Relaxed structures: Ru

In pure Ru, one Ru atom in 27 was replaced by Al, Co or Zn. All runs used one cell of 27 atoms, in which the atoms and the lattice relaxed.

Al substituting for Ru in Ru (Fm-3m), 1 in 27, relaxed in PBE (Quantum ESPRESSO):
{"group": "Fm-3m", "cell": {"a": 11.436}, "sites": [["Al", "4a", 0, 0, 0], ["Ru", "24e", 0, 0, 0.3331], ["Ru", "32f", 0.1666, 0.1666, 0.3334], ["Ru", "48h", 0, 0.1695, 0.1695]]}

Co substituting for Ru in Ru (Fm-3m), 1 in 27, spin-polarized, relaxed in PBE (Quantum ESPRESSO):
{"group": "Fm-3m", "cell": {"a": 11.395}, "sites": [["Co", "4a", 0, 0, 0], ["Ru", "24e", 0, 0, 0.3332], ["Ru", "32f", 0.1666, 0.1666, 0.3334], ["Ru", "48h", 0, 0.1662, 0.1662]]}
